Relaxed structures: ZrTiO4

Films of ZrTiO4 with (100) faces were cut to different thicknesses. Each has the bulk's composition, and bare surfaces. Indices refer to the conventional cell of the ordered crystal (Pmma). The in-plane lattice was held at the bulk's, and all atoms relaxed.

ZrTiO4 (Pmma), relaxed in PBEsol (GPAW):
{"group": "Pmma", "cell": {"a": 3.89, "b": 3.876, "c": 10.122}, "sites": [["O", "2e", 0.25, 0, 0.3497], ["O", "2e", 0.25, 0, 0.9216], ["O", "2f", 0.25, 0.5, 0.1917], ["O", "2f", 0.25, 0.5, 0.5795], ["Ti", "2f", 0.25, 0.5, 0.3875], ["Zr", "2e", 0.25, 0, 0.1362]]}

The (100) surface of ZrTiO4 (Pmma), 5.8 Å film, relaxed in r2SCAN (VASP):
18
Lattice="3.8918 0 0 0 10.1914 0 0 0 16.8935" pbc="T T F"
O 1.946 8.312 5.963
O 0 6.61 6.387
O 0 0.573 6.482
Zr 0 8.839 6.453
Ti 1.946 6.34 6.718
O 1.946 4.549 6.856
Zr 0 1.149 8.447
O 1.946 1.712 8.447
O 0 3.285 8.447
Ti 1.946 3.627 8.447
O 1.946 6.839 8.447
O 0 9.05 8.447
O 1.946 4.549 10.037
Ti 1.946 6.34 10.175
O 0 0.573 10.411
Zr 0 8.839 10.441
O 0 6.61 10.506
O 1.946 8.312 10.931

The (100) surface of ZrTiO4 (Pmma), 5.8 Å film, relaxed in PBEsol (GPAW):
18
Lattice="3.8764 0 0 0 10.1223 0 0 0 16.8935" pbc="T T F"
O 1.938 8.27 5.973
O 0 6.566 6.386
O 0 0.571 6.493
Zr 0 8.781 6.468
Ti 1.938 6.3 6.72
O 1.938 4.509 6.851
Zr 0 1.136 8.447
O 1.938 1.687 8.447
O 0 3.258 8.447
Ti 1.938 3.601 8.447
O 1.938 6.796 8.447
O 0 8.982 8.447
O 1.938 4.509 10.042
Ti 1.938 6.3 10.173
O 0 0.571 10.401
Zr 0 8.781 10.426
O 0 6.566 10.507
O 1.938 8.27 10.92

The (100) surface of ZrTiO4 (Pmma), 7.8 Å film, relaxed in PBEsol (GPAW):
24
Lattice="3.8764 0 0 0 10.1223 0 0 0 18.8402" pbc="T T F"
O 1.938 8.263 6.196
O 0 0.631 6.406
O 1.938 4.494 6.523
O 0 6.633 6.596
Zr 0 8.809 6.61
Ti 1.938 6.272 6.81
Zr 0 1.339 8.243
O 1.938 1.915 8.288
O 0 3.501 8.313
Ti 1.938 3.878 8.265
O 0 9.247 8.509
O 1.938 5.937 8.57
O 0 0.875 10.332
O 1.938 4.185 10.27
O 0 6.621 10.527
Ti 1.938 6.244 10.575
O 1.938 8.208 10.552
Zr 0 8.784 10.597
Ti 1.938 3.85 12.03
Zr 0 1.314 12.23
O 0 3.489 12.245
O 1.938 5.628 12.318
O 0 9.492 12.435
O 1.938 1.86 12.645
